Crystal record: BaPbZr2O6 (P4mm)

This crystal was built from BaPbTi2O6 (P4mm; itself made from PbTiO3 by substitution) by replacing Ti by Zr.

VASP relaxed the cell in r2SCAN, with PBE PAW potentials (O, Zr_sv, Ba_sv_GW, Pb_d), a 520 eV cutoff, Gaussian smearing of 0.02 eV. That geometry also served for the hybrid r2SCAN0 (VASP). A copy was also relaxed with PBEsol (VASP).

Computing times, on virtual CPUs of a shared Intel Xeon server
Method | k-points | One run
r2SCAN (VASP) | 6×6×3 | 3.4 min on 1 CPU
PBEsol (VASP) | 6×6×3 | 2.7 min on 1 CPU
MS2 (VASP) | 6×6×3 | 6.8 min on 1 CPU
r2SCAN0 (VASP) | 4×4×2 | 5.8 min on 8 CPUs
One run is the wall time to compute the 10-atom cell from scratch, at fixed geometry with those k-points, plus any analysis of its bands, orbitals and charges, which differs between methods.

A machine-learned potential finds that this structure, once disturbed, distorts and gains at least 17 meV per atom. Spin-orbit coupling is left out of the properties listed below, though the crystal holds Pb.

The crystal is tetragonal (P4mm). Its primitive cell in fractional coordinates:
a, b, c = 4.179, 4.179, 8.422 Å; α, β, γ = 90°, 90°, 90°
O 0 0.5 0.2558
O 0.5 0 0.2558
O 0.5 0.5 0.5139
O 0 0.5 0.7583
O 0.5 0 0.7583
O 0.5 0.5 0.0186
Zr 0.5 0.5 0.2715
Zr 0.5 0.5 0.7773
Ba 0 0 0.5357
Pb 0 0 0.045

At 0 K, PBEsol finds it unstable, with imaginary vibration at the zone centre (down to 84i cm⁻¹).

Band gap (eV): r2SCAN gives 3.66, r2SCAN0 gives 5.50, PBEsol gives 3.15
Formation energy (eV/atom): r2SCAN gives −3.183, PBEsol gives −2.978
Volume per atom (Å³): r2SCAN gives 14.71, PBEsol gives 14.49
Harmonic-mean electron mass (m_e): r2SCAN gives 0.537, PBEsol gives 0.509
Highest TO phonon at Γ (cm⁻¹): PBEsol gives 732

In r2SCAN the gap is indirect; the valence edge is mainly O p; the conduction edge is mainly Pb p.

A sample of this composition has been made, with a cell that fits Pm-3m (Pokharel et al., 2018).